Relaxed structures: In4Se5S3

The S and Se atoms of In4Se5S3 were arranged in different patterns on the sites that they share. All patterns used one cell of 12 atoms with 8 of these sites, and the atoms and the lattice relaxed.

In4Se5S3 (Cm), Cm order with 44% unlike pairs, relaxed in HSE06+D3 (VASP):
{"group": "Cm", "cell": {"a": 22.383, "b": 3.839, "c": 7.167, "beta": 102.17}, "sites": [["In", "2a", 0.1225, 0.5, 0.605], ["In", "2a", 0.1263, 0, 0.1042], ["In", "2a", 0.3687, 0, 0.3871], ["In", "2a", 0.3754, 0.5, 0.8945], ["S", "2a", 0.0729, 0.5, 0.8927], ["S", "2a", 0.0738, 0, 0.3872], ["S", "2a", 0.2941, 0.5, 0.2076], ["Se", "2a", 0.2019, 0, 0.7965], ["Se", "2a", 0.2062, 0.5, 0.2975], ["Se", "2a", 0.2957, 0, 0.7043], ["Se", "2a", 0.4304, 0.5, 0.6059], ["Se", "2a", 0.4321, 0, 0.1174]]}

In4Se5S3 (Cm), Cm order with 44% unlike pairs, relaxed in rVV10 (our DFT code):
{"group": "Cm", "cell": {"a": 22.066, "b": 3.928, "c": 7.335, "beta": 103.73}, "sites": [["In", "2a", 0.1204, 0, 0.1073], ["In", "2a", 0.1269, 0.5, 0.6157], ["In", "2a", 0.3785, 0.5, 0.8937], ["In", "2a", 0.3815, 0, 0.3924], ["S", "2a", 0.2056, 0, 0.7993], ["S", "2a", 0.4334, 0.5, 0.6162], ["S", "2a", 0.4347, 0, 0.1122], ["Se", "2a", 0.0604, 0.5, 0.8784], ["Se", "2a", 0.0622, 0, 0.3894], ["Se", "2a", 0.2038, 0.5, 0.3029], ["Se", "2a", 0.2941, 0, 0.6965], ["Se", "2a", 0.2984, 0.5, 0.1959]]}

In4Se5S3 (Cm), Cm order with 44% unlike pairs, relaxed in r2SCAN+D3(BJ) (our DFT code):
{"group": "Cm", "cell": {"a": 22.115, "b": 3.845, "c": 7.152, "beta": 102.05}, "sites": [["In", "2a", 0.1211, 0.5, 0.6017], ["In", "2a", 0.1249, 0, 0.1006], ["In", "2a", 0.3702, 0, 0.391], ["In", "2a", 0.3765, 0.5, 0.8988], ["S", "2a", 0.0698, 0.5, 0.8892], ["S", "2a", 0.0709, 0, 0.3838], ["S", "2a", 0.2953, 0.5, 0.2064], ["Se", "2a", 0.2009, 0, 0.7966], ["Se", "2a", 0.2054, 0.5, 0.2971], ["Se", "2a", 0.2967, 0, 0.7038], ["Se", "2a", 0.4332, 0.5, 0.61], ["Se", "2a", 0.4349, 0, 0.121]]}

In4Se5S3 (Cm), Cm order with 52% unlike pairs, relaxed in HSE06+D3 (VASP):
{"group": "Cm", "cell": {"a": 22.394, "b": 3.839, "c": 7.162, "beta": 101.79}, "sites": [["In", "2a", 0.1209, 0, 0.1022], ["In", "2a", 0.126, 0.5, 0.6082], ["In", "2a", 0.3683, 0.5, 0.8859], ["In", "2a", 0.3731, 0, 0.3989], ["S", "2a", 0.0724, 0.5, 0.8875], ["S", "2a", 0.2937, 0, 0.7088], ["S", "2a", 0.4228, 0.5, 0.6101], ["Se", "2a", 0.0645, 0, 0.3906], ["Se", "2a", 0.2, 0.5, 0.2953], ["Se", "2a", 0.2056, 0, 0.7977], ["Se", "2a", 0.2944, 0.5, 0.2044], ["Se", "2a", 0.4287, 0, 0.107]]}

In4Se5S3 (Cm), Cm order with 52% unlike pairs, relaxed in rVV10 (our DFT code):
{"group": "Cm", "cell": {"a": 22.098, "b": 3.928, "c": 7.327, "beta": 103.4}, "sites": [["In", "2a", 0.1167, 0, 0.1042], ["In", "2a", 0.1216, 0.5, 0.6117], ["In", "2a", 0.372, 0.5, 0.882], ["In", "2a", 0.3777, 0, 0.3976], ["S", "2a", 0.065, 0.5, 0.8837], ["S", "2a", 0.2937, 0, 0.7007], ["S", "2a", 0.4302, 0.5, 0.615], ["Se", "2a", 0.057, 0, 0.3859], ["Se", "2a", 0.1998, 0.5, 0.3024], ["Se", "2a", 0.2055, 0, 0.8049], ["Se", "2a", 0.2952, 0.5, 0.1981], ["Se", "2a", 0.4358, 0, 0.1105]]}

In4Se5S3 (Cm), Cm order with 52% unlike pairs, relaxed in r2SCAN+D3(BJ) (our DFT code):
{"group": "Cm", "cell": {"a": 22.151, "b": 3.846, "c": 7.144, "beta": 101.68}, "sites": [["In", "2a", 0.1195, 0, 0.099], ["In", "2a", 0.1248, 0.5, 0.6046], ["In", "2a", 0.3692, 0.5, 0.8894], ["In", "2a", 0.3745, 0, 0.403], ["S", "2a", 0.0696, 0.5, 0.8838], ["S", "2a", 0.2946, 0, 0.7071], ["S", "2a", 0.4257, 0.5, 0.6145], ["Se", "2a", 0.0617, 0, 0.3877], ["Se", "2a", 0.1992, 0.5, 0.2953], ["Se", "2a", 0.2048, 0, 0.7978], ["Se", "2a", 0.2955, 0.5, 0.2045], ["Se", "2a", 0.4313, 0, 0.1099]]}

In4Se5S3 (Cm), Cm order with 40% unlike pairs, relaxed in HSE06+D3 (VASP):
{"group": "Cm", "cell": {"a": 22.443, "b": 3.849, "c": 7.194, "beta": 101.99}, "sites": [["In", "2a", 0.1209, 0.5, 0.6112], ["In", "2a", 0.1304, 0, 0.1095], ["In", "2a", 0.3624, 0, 0.3851], ["In", "2a", 0.3736, 0.5, 0.8914], ["S", "2a", 0.0751, 0.5, 0.9029], ["S", "2a", 0.2054, 0.5, 0.2903], ["S", "2a", 0.2875, 0.5, 0.2081], ["Se", "2a", 0.0672, 0, 0.3824], ["Se", "2a", 0.2004, 0, 0.7949], ["Se", "2a", 0.2942, 0, 0.7039], ["Se", "2a", 0.4261, 0.5, 0.5993], ["Se", "2a", 0.427, 0, 0.1176]]}

In4Se5S3 (Cm), Cm order with 40% unlike pairs, relaxed in rVV10 (our DFT code):
{"group": "Cm", "cell": {"a": 22.113, "b": 3.94, "c": 7.366, "beta": 103.64}, "sites": [["In", "2a", 0.1174, 0.5, 0.6141], ["In", "2a", 0.1256, 0, 0.1112], ["In", "2a", 0.3673, 0, 0.3828], ["In", "2a", 0.3769, 0.5, 0.8891], ["S", "2a", 0.0674, 0.5, 0.8973], ["S", "2a", 0.2055, 0.5, 0.2959], ["S", "2a", 0.2876, 0.5, 0.202], ["Se", "2a", 0.0603, 0, 0.3788], ["Se", "2a", 0.2001, 0, 0.8038], ["Se", "2a", 0.2943, 0, 0.6951], ["Se", "2a", 0.4339, 0.5, 0.606], ["Se", "2a", 0.434, 0, 0.1206]]}

In4Se5S3 (Cm), Cm order with 40% unlike pairs, relaxed in r2SCAN+D3(BJ) (our DFT code):
{"group": "Cm", "cell": {"a": 22.212, "b": 3.855, "c": 7.175, "beta": 102.01}, "sites": [["In", "2a", 0.1198, 0.5, 0.6074], ["In", "2a", 0.1291, 0, 0.1056], ["In", "2a", 0.364, 0, 0.3892], ["In", "2a", 0.3743, 0.5, 0.8953], ["S", "2a", 0.072, 0.5, 0.8985], ["S", "2a", 0.2047, 0.5, 0.2908], ["S", "2a", 0.2885, 0.5, 0.2074], ["Se", "2a", 0.0649, 0, 0.3784], ["Se", "2a", 0.1996, 0, 0.7957], ["Se", "2a", 0.2949, 0, 0.7029], ["Se", "2a", 0.429, 0.5, 0.6045], ["Se", "2a", 0.4294, 0, 0.1211]]}

In4Se5S3 (Cm), Cm order with 33% unlike pairs, relaxed in HSE06+D3 (VASP):
{"group": "Cm", "cell": {"a": 22.374, "b": 3.839, "c": 7.163, "beta": 102.05}, "sites": [["In", "2a", 0.1206, 0.5, 0.6024], ["In", "2a", 0.1249, 0, 0.1086], ["In", "2a", 0.3675, 0, 0.3932], ["In", "2a", 0.3734, 0.5, 0.8935], ["S", "2a", 0.0711, 0, 0.3879], ["S", "2a", 0.0723, 0.5, 0.8947], ["S", "2a", 0.1997, 0.5, 0.2896], ["Se", "2a", 0.1996, 0, 0.7947], ["Se", "2a", 0.288, 0.5, 0.2008], ["Se", "2a", 0.2937, 0, 0.7038], ["Se", "2a", 0.4295, 0, 0.1185], ["Se", "2a", 0.4298, 0.5, 0.6088]]}

In4Se5S3 (Cm), Cm order with 33% unlike pairs, relaxed in rVV10 (our DFT code):
{"group": "Cm", "cell": {"a": 22.064, "b": 3.929, "c": 7.329, "beta": 103.64}, "sites": [["In", "2a", 0.1163, 0.5, 0.6043], ["In", "2a", 0.1208, 0, 0.1112], ["In", "2a", 0.3726, 0, 0.3909], ["In", "2a", 0.3771, 0.5, 0.891], ["S", "2a", 0.0639, 0, 0.3835], ["S", "2a", 0.065, 0.5, 0.8907], ["S", "2a", 0.1994, 0.5, 0.2965], ["Se", "2a", 0.1988, 0, 0.8018], ["Se", "2a", 0.2882, 0.5, 0.1947], ["Se", "2a", 0.2937, 0, 0.6956], ["Se", "2a", 0.437, 0, 0.1217], ["Se", "2a", 0.4376, 0.5, 0.6147]]}

In4Se5S3 (Cm), Cm order with 33% unlike pairs, relaxed in r2SCAN+D3(BJ) (our DFT code):
{"group": "Cm", "cell": {"a": 22.114, "b": 3.846, "c": 7.147, "beta": 101.97}, "sites": [["In", "2a", 0.1193, 0.5, 0.5983], ["In", "2a", 0.1238, 0, 0.105], ["In", "2a", 0.3691, 0, 0.3971], ["In", "2a", 0.3746, 0.5, 0.8971], ["S", "2a", 0.0682, 0, 0.3838], ["S", "2a", 0.0694, 0.5, 0.891], ["S", "2a", 0.1988, 0.5, 0.2907], ["Se", "2a", 0.1985, 0, 0.7948], ["Se", "2a", 0.289, 0.5, 0.2009], ["Se", "2a", 0.2945, 0, 0.7032], ["Se", "2a", 0.4323, 0, 0.1218], ["Se", "2a", 0.4328, 0.5, 0.6128]]}
